Relaxed structures: Ba2ZrTiO6

In Ba2ZrTiO6 at 10 GPa, every Ti atom was replaced by Sn or Hf. Each began in the structure of Ba2ZrTiO6, and the atoms and the lattice relaxed at 10 GPa within its symmetry.

Ba2ZrSnO6 (P4/mmm), at 10 GPa, relaxed in PBE (VASP):
{"group": "P4/mmm", "cell": {"a": 4.138, "c": 8.212}, "sites": [["Ba", "2h", 0.5, 0.5, 0.2527], ["O", "2e", 0, 0.5, 0.5], ["O", "2f", 0, 0.5, 0], ["O", "2g", 0, 0, 0.2522], ["Sn", "1b", 0, 0, 0.5], ["Zr", "1a", 0, 0, 0]]}

Ba2ZrHfO6 (P4/mmm), at 10 GPa, relaxed in PBE (VASP):
{"group": "P4/mmm", "cell": {"a": 4.139, "c": 8.279}, "sites": [["Ba", "2h", 0.5, 0.5, 0.2508], ["Hf", "1b", 0, 0, 0.5], ["O", "2e", 0, 0.5, 0.5], ["O", "2f", 0, 0.5, 0], ["O", "2g", 0, 0, 0.2515], ["Zr", "1a", 0, 0, 0]]}
